Relaxed structures: MgLa2GeO6

In MgLa2GeO6, one La atom in 6 was replaced by Eu or Pb. All runs used one cell of 30 atoms, in which the atoms and the lattice relaxed.

Eu substituting for La in MgLa2GeO6 (R-3), 1 in 6, spin-polarized, relaxed in PBEsol:
30
Lattice="2.7501 4.7633 0 5.5002 0 0 0 0 -13.2243" pbc="T T T"
Ge 2.75 1.588 -12.162
O 1.61 0.521 -11.094
O 4.244 1.134 -11.094
O 2.396 3.108 -11.094
La 5.5 3.176 -11.055
Mg 0 0 -9.971
La 2.75 1.588 -8.858
O 5.842 1.654 -8.828
O 4.011 3.641 -8.828
O 6.647 4.232 -8.828
Ge 5.5 3.176 -7.75
O 4.353 2.121 -6.669
O 6.987 2.709 -6.669
O 5.161 4.696 -6.669
La 0 0 -6.633
Mg 2.75 1.588 -5.534
O 4.014 0.463 -4.406
O 1.144 1.056 -4.406
O 3.092 3.245 -4.406
La 5.5 3.176 -4.444
Ge 0 0 -3.32
O 5.158 1.514 -2.239
La 2.75 1.588 -2.207
O 7.11 3.709 -2.239
O 4.233 4.303 -2.239
Mg 5.5 3.176 -1.122
Eu 0 0 -0.061
O 3.161 0.077 -0.014
O 1.236 1.987 -0.014
O 3.853 2.699 -0.014

Eu substituting for La in MgLa2GeO6 (R-3), 1 in 6, spin-polarized, relaxed in r2SCAN:
30
Lattice="2.7554 4.7725 0 5.5108 0 0 0 0 -13.294" pbc="T T T"
Ge 2.755 1.591 -12.22
O 1.615 0.534 -11.151
O 4.241 1.131 -11.151
O 2.411 3.107 -11.151
La 5.511 3.182 -11.117
Mg 0 0 -10.034
La 2.755 1.591 -8.913
O 5.829 1.656 -8.864
O 4.031 3.669 -8.864
O 6.673 4.219 -8.864
Ge 5.511 3.182 -7.791
La 0 0 -6.685
O 4.353 2.147 -6.704
O 6.985 2.696 -6.704
O 5.194 4.701 -6.704
Mg 2.755 1.591 -5.566
La 5.511 3.182 -4.473
O 4.033 0.483 -4.418
O 1.157 1.039 -4.418
O 3.076 3.251 -4.418
Ge 0 0 -3.342
O 5.184 1.513 -2.249
La 2.755 1.591 -2.229
O 7.12 3.733 -2.249
O 4.229 4.299 -2.249
Mg 5.511 3.182 -1.126
Eu 0 0 -0.105
O 3.169 0.081 -0.005
O 1.241 1.988 -0.005
O 3.856 2.704 -0.005

Pb substituting for La in MgLa2GeO6 (R-3), 1 in 6, spin-polarized, relaxed in PBEsol:
30
Lattice="2.7567 4.7747 0 5.5133 0 0 0 0 -13.2859" pbc="T T T"
Ge 2.757 1.592 -12.167
O 1.661 0.517 -11.082
O 4.235 1.18 -11.082
O 2.374 3.077 -11.082
La 5.513 3.183 -11.059
Mg 0 0 -10.03
La 2.757 1.592 -8.896
O 5.852 1.656 -8.857
O 4.021 3.654 -8.857
O 6.667 4.24 -8.857
Ge 5.513 3.183 -7.781
La 0 0 -6.686
O 4.368 2.126 -6.696
O 7.002 2.72 -6.696
O 5.17 4.704 -6.696
Mg 2.757 1.592 -5.573
La 5.513 3.183 -4.485
O 4.022 0.466 -4.436
O 1.149 1.059 -4.436
O 3.099 3.25 -4.436
Ge 0 0 -3.363
O 5.161 1.537 -2.296
La 2.757 1.592 -2.258
O 7.115 3.701 -2.296
O 4.264 4.311 -2.296
Mg 5.513 3.183 -1.136
Pb 0 0 -0.126
O 3.18 0.088 -0.003
O 1.243 1.977 -0.003
O 3.847 2.709 -0.003

Pb substituting for La in MgLa2GeO6 (R-3), 1 in 6, spin-polarized, relaxed in r2SCAN:
30
Lattice="2.7601 4.7806 0 5.5202 0 0 0 0 -13.3587" pbc="T T T"
Ge 2.76 1.594 -12.232
O 1.653 0.534 -11.154
O 4.231 1.165 -11.154
O 2.396 3.082 -11.154
La 5.52 3.187 -11.125
Mg 0 0 -10.085
La 2.76 1.594 -8.942
O 5.837 1.66 -8.9
O 4.039 3.677 -8.9
O 6.684 4.225 -8.9
Ge 5.52 3.187 -7.824
La 0 0 -6.724
O 4.363 2.15 -6.738
O 6.997 2.703 -6.738
O 5.201 4.708 -6.738
Mg 2.76 1.594 -5.602
O 4.04 0.486 -4.453
O 1.161 1.039 -4.453
La 5.52 3.187 -4.507
O 3.08 3.256 -4.453
Ge 0 0 -3.378
O 5.189 1.535 -2.308
La 2.76 1.594 -2.273
O 7.116 3.727 -2.308
O 4.255 4.3 -2.308
Mg 5.52 3.187 -1.146
Pb 0 0 -0.126
O 3.179 0.091 0.001
O 1.249 1.982 0.001
O 3.852 2.708 0.001
